Trigonal Mg2Cd2HgSe5 from first principles

Mg2Cd2HgSe5 was built from Mg2Cd2HgS5 (R3m; itself made from CdS by substitution) by replacing S by Se.

Method
PBEsol: plane-wave DFT (VASP), gave the structure
PET-MAD-S 1.6: machine-learned potential, relaxed for itself

Computing times, on virtual CPUs of a shared server
Method | k-points | One run
PBEsol (VASP) | 7×7×7 | 3 min on 2 CPUs
PET-MAD-S 1.6 | n/a | under 1 s on 1 CPU
One run is the wall time to compute the 10-atom cell from scratch, at fixed geometry with those k-points, plus any analysis of its bands, orbitals and charges, which differs between methods.

Spin-orbit coupling is left out of the properties listed below, though the crystal holds Hg.

Structure
The crystal is trigonal (R3m). Its primitive cell in extended XYZ format, in Å:
10
Lattice="0 3.7065 2.1399 0 -3.7065 2.1399 17.3731 1.2355 -2.1399" pbc="T T T"
Mg 6.987 1.235 2.14
Mg 10.352 0 0
Se 2.624 0 0
Se 6.228 -1.235 2.14
Se 9.564 1.235 2.14
Se 12.923 0 0
Se 16.462 2.471 0
Cd 17.358 1.235 2.14
Cd 13.826 2.471 0
Hg 3.571 -1.235 2.14

Mg has 4 Se at 2.57 to 2.59 Å; Cd has 4 Se at 2.63 to 2.64 Å; Hg has 4 Se at 2.65 to 2.66 Å.

Properties
Property | PBEsol | PET-MAD-S 1.6
Band gap (eV) | 0.40 | n/a
Formation energy (eV/atom) | −0.744 | −0.940
Volume per atom (Å³) | 27.56 | 28.04
Bulk modulus (GPa) | n/a | 48
Harmonic-mean electron mass (m_e) | 0.059 | n/a
Harmonic-mean hole mass (m_e) | 0.16 | n/a

In PBEsol the gap is direct; the valence edge is mainly Se p; the conduction edge is mainly Se s and Hg s.

Stability
At 0 K, PET-MAD-S 1.6 finds no imaginary vibration in a supercell of 40 atoms.